BAl2NP2 (P3m1)

This crystal was derived from GaAl2NAs2 (P3m1; itself made from AlAs by substitution) by replacing As by P, then replacing Ga by B.

How was it computed?
We optimised the atoms and lattice with plane-wave PBE in VASP, keeping the symmetry. We then ran the hybrid PBE0 (VASP) and MS2 (GPAW) on the result. For comparison we relaxed it with the machine-learned potential PET-MAD-S 1.6+D3(BJ).

Computing times, on virtual CPUs of a shared server
Method | k-points | One run
PBE (VASP) | 9×9×3 | not given
MS2 (GPAW) | 9×9×3 | 1.9 min on 2 CPUs
PBE0 (VASP) | 5×5×2 | not given
PET-MAD-S 1.6+D3(BJ) | n/a | under 1 s on 1 CPU
One run is the wall time to compute the 6-atom cell from scratch, at fixed geometry with those k-points, plus any analysis of its bands, orbitals and charges, which differs between methods.

The PBE0 k-mesh misses a band edge, which was reached by a step of 0.40 eV along the PBE bands. The formation energy's elemental references include orthorhombic P.

Where are the atoms?
Trigonal, P3m1 (No. 156), with a = 3.395 Å, c = 8.650 Å
N 1a (0, 0, 0.223)
Al 1c (2/3, 1/3, 0.683), 1b (1/3, 2/3, 0.287)
B 1a (0, 0, 0.041)
P 1c (2/3, 1/3, 0.958), 1b (1/3, 2/3, 0.558)

B has 1 N at 1.58 and 3 P at 2.09 Å.

What is known of its stability?
At 0 K, PBE finds no imaginary vibration at the zone centre.

What does the calculation predict?
Property | Method and value
Band gap (eV) | PBE gives 0.00, PBE0 gives 1.36, MS2 gives 0.24
Formation energy (eV/atom) | PBE gives −0.482, PET-MAD-S 1.6+D3(BJ) gives −0.596
Volume per atom (Å³) | PBE gives 14.39, PET-MAD-S 1.6+D3(BJ) gives 13.89
Bulk modulus (GPa) | PBE gives 109, PET-MAD-S 1.6+D3(BJ) gives 121
Highest TO phonon at Γ (cm⁻¹) | PBE gives 859, PET-MAD-S 1.6+D3(BJ) gives 853

It has no band gap in PBE.